Relaxed structures: HfTi4S5Se5

The amount of As in HfTi4S5Se5 was varied, by putting it in place of one S atom (site 3 of 5) in cells of 45 and 15 atoms. In each cell the atoms and the lattice relaxed.

HfTi4S5Se5 (P3m1), relaxed in LDA (GPAW):
{"group": "P3m1", "cell": {"a": 3.421, "c": 28.254}, "sites": [["Hf", "1a", 0, 0, 0.4978], ["S", "1b", "1/3", "2/3", 0.3439], ["S", "1b", "1/3", "2/3", 0.9555], ["S", "1c", "2/3", "1/3", 0.0489], ["S", "1c", "2/3", "1/3", 0.246], ["S", "1c", "2/3", "1/3", 0.6525], ["Se", "1b", "1/3", "2/3", 0.1523], ["Se", "1b", "1/3", "2/3", 0.5576], ["Se", "1b", "1/3", "2/3", 0.7561], ["Se", "1c", "2/3", "1/3", 0.438], ["Se", "1c", "2/3", "1/3", 0.8521], ["Ti", "1a", 0, 0, 0.0962], ["Ti", "1a", 0, 0, 0.2949], ["Ti", "1a", 0, 0, 0.7], ["Ti", "1a", 0, 0, 0.9082]]}

As substituting for S (site 3 of 5) in HfTi4S5Se5 (P3m1), 6.67% As, relaxed in r2SCAN+D3(BJ) (VASP):
{"group": "P31m", "cell": {"a": 6.101, "c": 29.213}, "sites": [["As", "1a", 0, 0, 0.6502], ["Hf", "3c", 0, 0.3334, 0.4993], ["S", "1a", 0, 0, 0.0502], ["S", "1a", 0, 0, 0.2493], ["S", "2b", "1/3", "2/3", 0.0502], ["S", "2b", "1/3", "2/3", 0.2493], ["S", "2b", "1/3", "2/3", 0.6553], ["S", "3c", 0, 0.6666, 0.3424], ["S", "3c", 0, 0.6666, 0.9518], ["Se", "1a", 0, 0, 0.4429], ["Se", "1a", 0, 0, 0.8534], ["Se", "2b", "1/3", "2/3", 0.4429], ["Se", "2b", "1/3", "2/3", 0.8534], ["Se", "3c", 0, 0.6667, 0.1488], ["Se", "3c", 0, 0.6674, 0.5558], ["Se", "3c", 0, 0.6695, 0.7541], ["Ti", "3c", 0, "1/3", 0.9069], ["Ti", "3c", 0, 0.3333, 0.0952], ["Ti", "3c", 0, 0.3333, 0.2957], ["Ti", "3c", 0, 0.3351, 0.7006]]}

As substituting for S (site 3 of 5) in HfTi4S5Se5 (P3m1), 6.67% As, relaxed in PBE+D3(BJ) (VASP):
{"group": "P31m", "cell": {"a": 6.01, "c": 28.556}, "sites": [["As", "1a", 0, 0, 0.6472], ["Hf", "3c", 0, 0.3335, 0.499], ["S", "1a", 0, 0, 0.0485], ["S", "1a", 0, 0, 0.2472], ["S", "2b", "1/3", "2/3", 0.0485], ["S", "2b", "1/3", "2/3", 0.2471], ["S", "2b", "1/3", "2/3", 0.6531], ["S", "3c", 0, 0.6666, 0.3442], ["S", "3c", 0, 0.6667, 0.954], ["Se", "1a", 0, 0, 0.4399], ["Se", "1a", 0, 0, 0.8512], ["Se", "2b", "1/3", "2/3", 0.4398], ["Se", "2b", "1/3", "2/3", 0.8512], ["Se", "3c", 0, 0.6667, 0.1514], ["Se", "3c", 0, 0.6682, 0.5587], ["Se", "3c", 0, 0.6691, 0.756], ["Ti", "3c", 0, 0.3333, 0.0954], ["Ti", "3c", 0, 0.3333, 0.2956], ["Ti", "3c", 0, 0.3334, 0.9073], ["Ti", "3c", 0, 0.3359, 0.7004]]}

As substituting for S (site 3 of 5) in HfTi4S5Se5 (P3m1), 20% As, relaxed in r2SCAN+D3(BJ) (VASP):
15
Lattice="3.5144 0 0 -1.7572 3.0436 0 0 0 29.3359" pbc="T T T"
S 1.757 1.015 1.491
Ti 0 0 2.808
Se 0 2.029 4.377
S 1.757 1.015 7.317
Ti 0 0 8.675
S 0 2.029 10.043
Se 1.757 1.015 12.969
Hf 0 0 14.613
Se 0 2.029 16.278
As 1.757 1.015 19.02
Ti 0 0 20.637
Se 0 2.029 22.145
Se 1.757 1.015 25.065
Ti 0 0 26.635
S 0 2.029 27.947

As substituting for S (site 3 of 5) in HfTi4S5Se5 (P3m1), 20% As, relaxed in PBE+D3(BJ) (VASP):
15
Lattice="3.4464 0 0 -1.7232 2.9847 0 0 0 28.7942" pbc="T T T"
S 1.723 0.995 1.421
Ti 0 0 2.769
Se 0 1.99 4.379
S 1.723 0.995 7.116
Ti 0 0 8.507
S 0 1.99 9.908
Se 1.723 0.995 12.622
Hf 0 0 14.317
Se 0 1.99 16.051
As 1.723 0.995 18.553
Ti 0 0 20.259
Se 0 1.99 21.806
Se 1.723 0.995 24.559
Ti 0 0 26.172
S 0 1.99 27.516

As substituting for S (site 3 of 5) in HfTi4S5Se5 (P3m1), 20% As, relaxed in LDA (GPAW):
15
Lattice="3.4037 0 0 -1.7019 2.9477 0 0 0 28.425" pbc="T T T"
S 1.702 0.983 1.403
Ti 0 0 2.746
Se 0 1.965 4.338
S 1.702 0.983 7.009
Ti 0 0 8.392
S 0 1.965 9.788
Se 1.702 0.983 12.439
Hf 0 0 14.126
Se 0 1.965 15.852
As 1.702 0.983 18.312
Ti 0 0 19.995
Se 0 1.965 21.529
Se 1.702 0.983 24.242
Ti 0 0 25.839
S 0 1.965 27.178
